Relaxed structures: Cd3Zn3C2Te2

Biaxial strain was applied to Cd3Zn3C2Te2 in the (001) plane. Positive strain is tensile. Indices refer to the conventional cell of the ordered crystal (Cmm2). The atoms and the rest of the lattice relaxed, so that the only stress is the imposed one.

Cd3Zn3C2Te2 (Cmm2), +1.2% biaxial strain in the (001) plane, relaxed in PBE (VASP):
{"group": "Cmm2", "cell": {"a": 7.321, "b": 8.426, "c": 6.832}, "sites": [["C", "4e", 0, 0.2353, 0.2163], ["Cd", "2b", 0, 0.5, 0.2347], ["Cd", "4c", 0.25, 0.25, 0.4763], ["Te", "4d", 0.25, 0, 0.7736], ["Zn", "2a", 0, 0, 0.2305], ["Zn", "4c", 0.25, 0.25, 0.0511]]}

Cd3Zn3C2Te2 (Cmm2), +2.4% biaxial strain in the (001) plane, relaxed in PBE (VASP):
{"group": "Cmm2", "cell": {"a": 7.408, "b": 8.526, "c": 6.756}, "sites": [["C", "4e", 0, 0.2349, 0.2169], ["Cd", "2b", 0, 0.5, 0.2306], ["Cd", "4c", 0.25, 0.25, 0.4775], ["Te", "4d", 0.2498, 0, 0.774], ["Zn", "2a", 0, 0, 0.2277], ["Zn", "4c", 0.25, 0.25, 0.0525]]}

Cd3Zn3C2Te2 (Cmm2), +3.6% biaxial strain in the (001) plane, relaxed in PBE (VASP):
{"group": "Cmm2", "cell": {"a": 7.495, "b": 8.626, "c": 6.68}, "sites": [["C", "4e", 0, 0.2345, 0.2179], ["Cd", "2b", 0, 0.5, 0.223], ["Cd", "4c", 0.25, 0.25, 0.4791], ["Te", "4d", 0.2495, 0, 0.7754], ["Zn", "2a", 0, 0, 0.224], ["Zn", "4c", 0.25, 0.25, 0.0541]]}

Cd3Zn3C2Te2 (Cmm2), +3.6% biaxial strain in the (001) plane, other dimensions held, relaxed in PBE (VASP):
{"group": "Cmm2", "cell": {"a": 7.495, "b": 8.626, "c": 6.909}, "sites": [["C", "4e", 0, 0.2346, 0.2157], ["Cd", "2b", 0, 0.5, 0.2259], ["Cd", "4c", 0.25, 0.25, 0.4784], ["Te", "4d", 0.2499, 0.5, 0.773], ["Zn", "2a", 0, 0, 0.2247], ["Zn", "4c", 0.25, 0.25, 0.0575]]}
